Relaxed structures: ThIn2PbTe4

In ThIn2PbTe4, one In atom in 8 (site 1 of 2) was replaced by Zn, Cd or Tl. All runs used one cell of 32 atoms, in which the atoms and the lattice relaxed.

ThIn2PbTe4 (P2/m), relaxed in r2SCAN+rVV10:
{"group": "P2/m", "cell": {"a": 7.884, "b": 4.547, "c": 8.296, "beta": 108.08}, "sites": [["In", "1f", 0, 0.5, 0.5], ["In", "1g", 0.5, 0, 0.5], ["Pb", "1a", 0, 0, 0], ["Te", "2m", 0.2671, 0, 0.7694], ["Te", "2n", 0.258, 0.5, 0.2341], ["Th", "1e", 0.5, 0.5, 0]]}

Zn substituting for In (site 1 of 2) in ThIn2PbTe4 (P2/m), 1 in 8, relaxed in r2SCAN:
{"group": "C2/m", "cell": {"a": 15.901, "b": 18.193, "c": 9.537, "beta": 124.29}, "sites": [["In", "2d", 0, 0.5, 0.5], ["In", "4h", 0, 0.2476, 0.5], ["In", "8j", 0.2486, 0.1242, 0.5013], ["Pb", "8j", 0.2486, 0.1242, 0.9971], ["Te", "4i", 0.2381, 0, 0.2345], ["Te", "4i", 0.239, 0.5, 0.2356], ["Te", "8j", 0.0007, 0.3744, 0.7707], ["Te", "8j", 0.0012, 0.123, 0.7676], ["Te", "8j", 0.2373, 0.2492, 0.2343], ["Th", "2a", 0, 0, 0], ["Th", "2b", 0, 0.5, 0], ["Th", "4g", 0, 0.2482, 0], ["Zn", "2c", 0, 0, 0.5]]}

Zn substituting for In (site 1 of 2) in ThIn2PbTe4 (P2/m), 1 in 8, relaxed in PBEsol:
{"group": "C2/m", "cell": {"a": 15.585, "b": 17.752, "c": 9.376, "beta": 124.21}, "sites": [["In", "2d", 0, 0.5, 0.5], ["In", "4h", 0, 0.2486, 0.5], ["In", "8j", 0.2491, 0.1245, 0.5011], ["Pb", "8j", 0.2488, 0.1241, 0.9971], ["Te", "4i", 0.2403, 0, 0.24], ["Te", "4i", 0.2418, 0.5, 0.2422], ["Te", "8j", 0.0007, 0.1212, 0.2413], ["Te", "8j", 0.0009, 0.3735, 0.2332], ["Te", "8j", 0.2392, 0.2489, 0.2395], ["Th", "2a", 0, 0, 0], ["Th", "2b", 0, 0.5, 0], ["Th", "4g", 0, 0.2462, 0], ["Zn", "2c", 0, 0, 0.5]]}

Zn substituting for In (site 1 of 2) in ThIn2PbTe4 (P2/m), 1 in 8, relaxed in r2SCAN+rVV10:
{"group": "C2/m", "cell": {"a": 15.757, "b": 18.001, "c": 9.453, "beta": 124.29}, "sites": [["In", "2d", 0, 0.5, 0.5], ["In", "4h", 0, 0.2482, 0.5], ["In", "8j", 0.2489, 0.1243, 0.5012], ["Pb", "8j", 0.2487, 0.1241, 0.9969], ["Te", "4i", 0.2399, 0, 0.238], ["Te", "4i", 0.2413, 0.5, 0.2399], ["Te", "8j", 0.0001, 0.374, 0.2324], ["Te", "8j", 0.0002, 0.122, 0.7618], ["Te", "8j", 0.2388, 0.249, 0.2377], ["Th", "2a", 0, 0, 0], ["Th", "2b", 0, 0.5, 0], ["Th", "4g", 0, 0.2472, 0], ["Zn", "2c", 0, 0, 0.5]]}

Cd substituting for In (site 1 of 2) in ThIn2PbTe4 (P2/m), 1 in 8, relaxed in r2SCAN:
{"group": "C2/m", "cell": {"a": 15.898, "b": 18.232, "c": 9.565, "beta": 124.22}, "sites": [["Cd", "2c", 0, 0, 0.5], ["In", "2d", 0, 0.5, 0.5], ["In", "4h", 0, 0.2486, 0.5], ["In", "8j", 0.2494, 0.1247, 0.5008], ["Pb", "8j", 0.249, 0.1243, 0.9985], ["Te", "4i", 0.2379, 0, 0.2334], ["Te", "4i", 0.239, 0.5, 0.235], ["Te", "8j", 0.0012, 0.3744, 0.7722], ["Te", "8j", 0.0013, 0.1228, 0.7681], ["Te", "8j", 0.2369, 0.2493, 0.2327], ["Th", "2a", 0, 0, 0], ["Th", "2b", 0, 0.5, 0], ["Th", "4g", 0, 0.2483, 0]]}

Cd substituting for In (site 1 of 2) in ThIn2PbTe4 (P2/m), 1 in 8, relaxed in PBEsol:
{"group": "C2/m", "cell": {"a": 15.596, "b": 17.768, "c": 9.413, "beta": 124.2}, "sites": [["Cd", "2c", 0, 0, 0.5], ["In", "2d", 0, 0.5, 0.5], ["In", "4h", 0, 0.2492, 0.5], ["In", "8j", 0.2497, 0.1248, 0.5005], ["Pb", "8j", 0.2491, 0.1243, 0.9984], ["Te", "4i", 0.2401, 0, 0.2391], ["Te", "4i", 0.2413, 0.5, 0.2412], ["Te", "8j", 0.0004, 0.3738, 0.2323], ["Te", "8j", 0.0006, 0.1218, 0.2397], ["Te", "8j", 0.2389, 0.2492, 0.2383], ["Th", "2a", 0, 0, 0], ["Th", "2b", 0, 0.5, 0], ["Th", "4g", 0, 0.2467, 0]]}

Cd substituting for In (site 1 of 2) in ThIn2PbTe4 (P2/m), 1 in 8, relaxed in r2SCAN+rVV10:
{"group": "C2/m", "cell": {"a": 15.769, "b": 18.012, "c": 9.49, "beta": 124.28}, "sites": [["Cd", "2c", 0, 0, 0.5], ["In", "2d", 0, 0.5, 0.5], ["In", "4h", 0, 0.2487, 0.5], ["In", "8j", 0.2494, 0.1247, 0.5005], ["Pb", "8j", 0.2492, 0.1243, 0.9984], ["Te", "4i", 0.2397, 0, 0.2371], ["Te", "4i", 0.2408, 0.5, 0.239], ["Te", "8j", 0.0003, 0.374, 0.7687], ["Te", "8j", 0.0004, 0.1221, 0.7629], ["Te", "8j", 0.2386, 0.2492, 0.2367], ["Th", "2a", 0, 0, 0], ["Th", "2b", 0, 0.5, 0], ["Th", "4g", 0, 0.2474, 0]]}

Tl substituting for In (site 1 of 2) in ThIn2PbTe4 (P2/m), 1 in 8, relaxed in r2SCAN:
{"group": "C2/m", "cell": {"a": 15.915, "b": 18.383, "c": 9.597, "beta": 123.91}, "sites": [["In", "2d", 0, 0.5, 0.5], ["In", "4h", 0, 0.2501, 0.5], ["In", "8j", 0.2499, 0.1251, 0.4999], ["Pb", "8j", 0.2498, 0.3748, 0.9995], ["Te", "4i", 0.2355, 0.5, 0.2292], ["Te", "4i", 0.2362, 0, 0.2304], ["Te", "8j", 0.002, 0.3752, 0.7728], ["Te", "8j", 0.0022, 0.1258, 0.7748], ["Te", "8j", 0.2364, 0.2502, 0.2306], ["Th", "2a", 0, 0, 0], ["Th", "2b", 0, 0.5, 0], ["Th", "4g", 0, 0.2506, 0], ["Tl", "2c", 0, 0, 0.5]]}

Tl substituting for In (site 1 of 2) in ThIn2PbTe4 (P2/m), 1 in 8, relaxed in PBEsol:
{"group": "C2/m", "cell": {"a": 15.6, "b": 18.0, "c": 9.42, "beta": 123.8}, "sites": [["In", "2d", 0, 0.5, 0.5], ["In", "4h", 0, 0.25, 0.5], ["In", "8j", 0.2499, 0.125, 0.4998], ["Pb", "8j", 0.2499, 0.3748, 0.9996], ["Te", "4i", 0.2374, 0.5, 0.2348], ["Te", "4i", 0.2381, 0, 0.2359], ["Te", "8j", 0.0003, 0.3753, 0.7673], ["Te", "8j", 0.0004, 0.126, 0.7697], ["Te", "8j", 0.2384, 0.2502, 0.236], ["Th", "2a", 0, 0, 0], ["Th", "2b", 0, 0.5, 0], ["Th", "4g", 0, 0.2509, 0], ["Tl", "2c", 0, 0, 0.5]]}

Tl substituting for In (site 1 of 2) in ThIn2PbTe4 (P2/m), 1 in 8, relaxed in r2SCAN+rVV10:
{"group": "C2/m", "cell": {"a": 15.775, "b": 18.217, "c": 9.51, "beta": 123.9}, "sites": [["In", "2d", 0, 0.5, 0.5], ["In", "4h", 0, 0.25, 0.5], ["In", "8j", 0.2499, 0.125, 0.5], ["Pb", "8j", 0.2499, 0.3748, 0.9995], ["Te", "4i", 0.2371, 0.5, 0.2326], ["Te", "4i", 0.2377, 0, 0.2338], ["Te", "8j", 0.0011, 0.3753, 0.769], ["Te", "8j", 0.0014, 0.1259, 0.7713], ["Te", "8j", 0.238, 0.2502, 0.234], ["Th", "2a", 0, 0, 0], ["Th", "2b", 0, 0.5, 0], ["Th", "4g", 0, 0.2507, 0], ["Tl", "2c", 0, 0, 0.5]]}
